Magnetic moments of Ag8Cu3Cr2O10 (Cm)

The starting structure is that of Na8Cu5O10 (Cm), with the Cu on one of its sites replaced by Cr, and Na replaced by Ag.

Method
VASP relaxed the atoms and the lattice in PBE+U, with PBE PAW potentials (O, Cr_pv, Cu, Ag), a 520 eV cutoff, Gaussian smearing of 0.05 eV, U = 3.7 eV on Cr d and 3×3×4 k-points along the computed cell's own vectors. r2SCAN was run once at that geometry, with no U, from the same starting spins. Its potential for Cr has the 3p shell in the core. The spins are collinear and spin–orbit coupling is left out, so no moment has an orbital part. An atom's moment is the part within a sphere round it, so the atoms' moments needn't add up to the cell's. In a test, such moments on V to Ni lay typically 0.2 to 0.4 μB from measured ordered moments. In a test, a search of spin orders like the one below ended with antiparallel spins for three in four known antiferromagnets, and with parallel ones for seven in eight ferromagnets.

Computing times, on virtual CPUs of a shared server
Method | k-points | Work | Runs | Total CPU time
PBE+U (VASP) | 3×3×4 | 1 cell of 23 atoms, relaxed | 19 | 13 h
r2SCAN (VASP) | 3×3×4 | 1 cell of 23 atoms, fixed geometry | 1 | 77 min
A total includes any relaxation, mostly from another method's geometry, and further runs for band edges, spin states, other properties or references, whose cells and meshes can differ.

A machine-learned potential finds that the relaxed structure, once disturbed, distorts and gains about 66 meV per atom or more. The atoms moved far, or the cell changed much in shape, as it relaxed. So its bonds may not be those of the starting structure. In a metal, r2SCAN tends to overstate moments. The PBE+U formation energy is against the pure elements, each relaxed by the same method but with no U on Cr. It includes the fitted corrections of Wang et al. (2021) that the Materials Project uses: −0.687 eV for each O and −1.999 eV for each Cr. In a test on known compounds, such values lay typically 0.05 eV per atom from measured enthalpies, and over 0.18 in one case of ten. It doesn't show whether the crystal is stable against other compounds.

Structure
The crystal is monoclinic (Cm). Its 23-atom cell in JSON:
{"lattice_angstrom": [[4.2012, -7.1484, -0.1936], [4.2012, 7.1484, -0.1936], [-2.4239, 0.0, 5.7597]], "species": ["O", "O", "O", "O", "O", "O", "O", "O", "O", "O", "Cr", "Cr", "Cu", "Cu", "Cu", "Ag", "Ag", "Ag", "Ag", "Ag", "Ag", "Ag", "Ag"], "fractional": [[0.1657, 0.5638, 0.4757], [0.2543, 0.2543, 0.455], [0.6456, 0.8277, 0.0506], [0.8277, 0.6456, 0.0506], [0.005, 0.4213, 0.9965], [0.5638, 0.1657, 0.4757], [0.1798, 0.1798, 0.0033], [0.7528, 0.9506, 0.5036], [0.4213, 0.005, 0.9965], [0.9506, 0.7528, 0.5036], [0.1402, 0.3457, 0.227], [0.3457, 0.1402, 0.227], [0.6034, 0.9984, 0.2555], [0.7914, 0.7914, 0.2823], [0.9984, 0.6034, 0.2555], [0.469, 0.7755, 0.538], [0.0522, 0.2758, 0.6636], [0.5058, 0.5058, 0.7709], [0.6824, 0.198, 0.9116], [0.7755, 0.469, 0.538], [0.2758, 0.0522, 0.6636], [0.198, 0.6824, 0.9116], [0.8713, 0.8713, 0.8396]]}

Spin moments in μB, in the same order of atoms:
PBE+U: −0.03 −0.02 0.02 0.02 0.00 −0.03 −0.20 0.02 0.00 0.02 3.44 3.44 0.06 0.06 0.06 0.01 0.01 0.00 0.01 0.01 0.01 0.01 −0.03
r2SCAN: 0.04 0.02 0.11 0.11 0.08 0.04 −0.17 0.11 0.08 0.11 3.29 3.29 0.55 0.03 0.55 0.02 0.03 0.03 0.02 0.02 0.03 0.02 0.02

Results
Net spin moment of the 23-atom cell: PBE+U gives 7.44 μB, r2SCAN gives 8.98 μB
Formation energy: PBE+U gives −0.706 eV/atom
Volume: PBE+U gives 14.75 Å³ per atom

In PBE+U the state given has parallel spins, and no gap or one of under 0.1 eV. Its spins started with sizes of 4 μB on Cr and 1 μB on Cu. The crystal was first relaxed from a start with parallel spins, and one other pattern of signs was then tried at that geometry. The first state is the one given. The other had antiparallel spins that cancel, and lay 89 meV per atom of Cr above it. An order that wasn't tried may lie lower. The relaxation kept the symmetry of the atoms and their starting spins. Any distortions of under 0.02 Å were then averaged out. r2SCAN reached another spin state than PBE+U did.